Relaxed structures: AlBN2

In AlBN2, every N atom was replaced by P, As or Sb. Each began in the structure of AlBN2, and the atoms and the lattice relaxed within its symmetry.

AlBP2 (P-3m1), unstable to distortion according to a learned potential, relaxed in PBE+D3(BJ) (VASP) (doubtful):
{"group": "P-3m1", "cell": {"a": 3.26, "c": 13.071}, "sites": [["Al", "2c", 0, 0, 0.1986], ["B", "2c", 0, 0, 0.3659], ["P", "2d", "1/3", "2/3", 0.3931], ["P", "2d", "1/3", "2/3", 0.9087]]}

AlBAs2 (P-3m1), unstable to distortion according to a learned potential, relaxed in PBE+D3(BJ) (VASP) (doubtful):
{"group": "P-3m1", "cell": {"a": 3.407, "c": 13.967}, "sites": [["Al", "2c", 0, 0, 0.2135], ["As", "2d", "1/3", "2/3", 0.4031], ["As", "2d", "1/3", "2/3", 0.8955], ["B", "2c", 0, 0, 0.366]]}
